Relaxed structures: GaAlN2

Biaxial strain was applied to GaAlN2 in the (0001) plane. Positive strain is tensile. Indices refer to the conventional cell of the ordered crystal (R3m). On the cubic axes of the simpler crystal in which Al and Ga aren't told apart, (0001) is of the type {111}. The atoms and the rest of the lattice relaxed, so that the only stress is the imposed one.

GaAlN2 (R3m), relaxed in optB88-vdW (VASP):
{"group": "R3m", "cell": {"a": 3.158, "c": 30.962}, "sites": [["Al", "3a", 0, 0, 0.001], ["Al", "3a", 0, 0, 0.749], ["Ga", "3a", 0, 0, 0.251], ["Ga", "3a", 0, 0, 0.499], ["N", "3a", 0, 0, 0.0625], ["N", "3a", 0, 0, 0.3149], ["N", "3a", 0, 0, 0.5624], ["N", "3a", 0, 0, 0.8101]]}

GaAlN2 (R3m), +1.2% biaxial strain in the (0001) plane, relaxed in PBEsol (Quantum ESPRESSO):
{"group": "R3m", "cell": {"a": 3.177, "c": 30.614}, "sites": [["Al", "3a", 0, 0, 0.0006], ["Al", "3a", 0, 0, 0.749], ["Ga", "3a", 0, 0, 0.2506], ["Ga", "3a", 0, 0, 0.4989], ["N", "3a", 0, 0, 0.0627], ["N", "3a", 0, 0, 0.3147], ["N", "3a", 0, 0, 0.5626], ["N", "3a", 0, 0, 0.8107]]}

GaAlN2 (R3m), +1.2% biaxial strain in the (0001) plane, relaxed in optB88-vdW (VASP):
{"group": "R3m", "cell": {"a": 3.196, "c": 30.824}, "sites": [["Al", "3a", 0, 0, 0.2511], ["Al", "3a", 0, 0, 0.9992], ["Ga", "3a", 0, 0, 0.5012], ["Ga", "3a", 0, 0, 0.7492], ["N", "3a", 0, 0, 0.1896], ["N", "3a", 0, 0, 0.4374], ["N", "3a", 0, 0, 0.6849], ["N", "3a", 0, 0, 0.9373]]}

GaAlN2 (R3m), +1.2% biaxial strain in the (0001) plane, relaxed in r2SCAN (VASP):
{"group": "R3m", "cell": {"a": 3.175, "c": 30.615}, "sites": [["Al", "3a", 0, 0, 0.2511], ["Al", "3a", 0, 0, 0.9992], ["Ga", "3a", 0, 0, 0.5011], ["Ga", "3a", 0, 0, 0.7493], ["N", "3a", 0, 0, 0.1895], ["N", "3a", 0, 0, 0.4374], ["N", "3a", 0, 0, 0.6851], ["N", "3a", 0, 0, 0.9373]]}

GaAlN2 (R3m), +2.4% biaxial strain in the (0001) plane, relaxed in PBEsol (Quantum ESPRESSO):
{"group": "R3m", "cell": {"a": 3.215, "c": 30.468}, "sites": [["Al", "3a", 0, 0, 0.0005], ["Al", "3a", 0, 0, 0.7488], ["Ga", "3a", 0, 0, 0.2504], ["Ga", "3a", 0, 0, 0.4987], ["N", "3a", 0, 0, 0.0629], ["N", "3a", 0, 0, 0.3149], ["N", "3a", 0, 0, 0.5628], ["N", "3a", 0, 0, 0.811]]}

GaAlN2 (R3m), +2.4% biaxial strain in the (0001) plane, relaxed in optB88-vdW (VASP):
{"group": "R3m", "cell": {"a": 3.234, "c": 30.69}, "sites": [["Al", "3a", 0, 0, 0.2512], ["Al", "3a", 0, 0, 0.9993], ["Ga", "3a", 0, 0, 0.5013], ["Ga", "3a", 0, 0, 0.7494], ["N", "3a", 0, 0, 0.1894], ["N", "3a", 0, 0, 0.4373], ["N", "3a", 0, 0, 0.6848], ["N", "3a", 0, 0, 0.9372]]}

GaAlN2 (R3m), +2.4% biaxial strain in the (0001) plane, relaxed in r2SCAN (VASP):
{"group": "R3m", "cell": {"a": 3.212, "c": 30.479}, "sites": [["Al", "3a", 0, 0, 0.2512], ["Al", "3a", 0, 0, 0.9994], ["Ga", "3a", 0, 0, 0.5013], ["Ga", "3a", 0, 0, 0.7495], ["N", "3a", 0, 0, 0.1893], ["N", "3a", 0, 0, 0.4372], ["N", "3a", 0, 0, 0.6849], ["N", "3a", 0, 0, 0.9371]]}

GaAlN2 (R3m), +3.6% biaxial strain in the (0001) plane, relaxed in PBEsol (Quantum ESPRESSO):
{"group": "R3m", "cell": {"a": 3.253, "c": 30.328}, "sites": [["Al", "3a", 0, 0, 0.0003], ["Al", "3a", 0, 0, 0.7487], ["Ga", "3a", 0, 0, 0.2502], ["Ga", "3a", 0, 0, 0.4985], ["N", "3a", 0, 0, 0.0631], ["N", "3a", 0, 0, 0.315], ["N", "3a", 0, 0, 0.5629], ["N", "3a", 0, 0, 0.8112]]}

GaAlN2 (R3m), +3.6% biaxial strain in the (0001) plane, relaxed in optB88-vdW (VASP):
{"group": "R3m", "cell": {"a": 3.272, "c": 30.562}, "sites": [["Al", "3a", 0, 0, 0.2513], ["Al", "3a", 0, 0, 0.9995], ["Ga", "3a", 0, 0, 0.5015], ["Ga", "3a", 0, 0, 0.7496], ["N", "3a", 0, 0, 0.1893], ["N", "3a", 0, 0, 0.4371], ["N", "3a", 0, 0, 0.6847], ["N", "3a", 0, 0, 0.937]]}

GaAlN2 (R3m), +3.6% biaxial strain in the (0001) plane, relaxed in r2SCAN (VASP):
{"group": "R3m", "cell": {"a": 3.25, "c": 30.344}, "sites": [["Al", "3a", 0, 0, 0.2513], ["Al", "3a", 0, 0, 0.9995], ["Ga", "3a", 0, 0, 0.5015], ["Ga", "3a", 0, 0, 0.7497], ["N", "3a", 0, 0, 0.1891], ["N", "3a", 0, 0, 0.4371], ["N", "3a", 0, 0, 0.6848], ["N", "3a", 0, 0, 0.937]]}

GaAlN2 (R3m), +3.6% biaxial strain in the (0001) plane, other dimensions held, relaxed in PBEsol (Quantum ESPRESSO):
{"group": "R3m", "cell": {"a": 3.253, "c": 30.764}, "sites": [["Al", "3a", 0, 0, 0.0005], ["Al", "3a", 0, 0, 0.7489], ["Ga", "3a", 0, 0, 0.2503], ["Ga", "3a", 0, 0, 0.4988], ["N", "3a", 0, 0, 0.0629], ["N", "3a", 0, 0, 0.3148], ["N", "3a", 0, 0, 0.5628], ["N", "3a", 0, 0, 0.811]]}

GaAlN2 (R3m), +3.6% biaxial strain in the (0001) plane, other dimensions held, relaxed in optB88-vdW (VASP):
{"group": "R3m", "cell": {"a": 3.272, "c": 30.963}, "sites": [["Al", "3a", 0, 0, 0.2512], ["Al", "3a", 0, 0, 0.9993], ["Ga", "3a", 0, 0, 0.5013], ["Ga", "3a", 0, 0, 0.7495], ["N", "3a", 0, 0, 0.1895], ["N", "3a", 0, 0, 0.4373], ["N", "3a", 0, 0, 0.6848], ["N", "3a", 0, 0, 0.9372]]}

GaAlN2 (R3m), +3.6% biaxial strain in the (0001) plane, other dimensions held, relaxed in r2SCAN (VASP):
{"group": "R3m", "cell": {"a": 3.25, "c": 30.753}, "sites": [["Al", "3a", 0, 0, 0.2511], ["Al", "3a", 0, 0, 0.9994], ["Ga", "3a", 0, 0, 0.5013], ["Ga", "3a", 0, 0, 0.7495], ["N", "3a", 0, 0, 0.1893], ["N", "3a", 0, 0, 0.4372], ["N", "3a", 0, 0, 0.685], ["N", "3a", 0, 0, 0.9372]]}
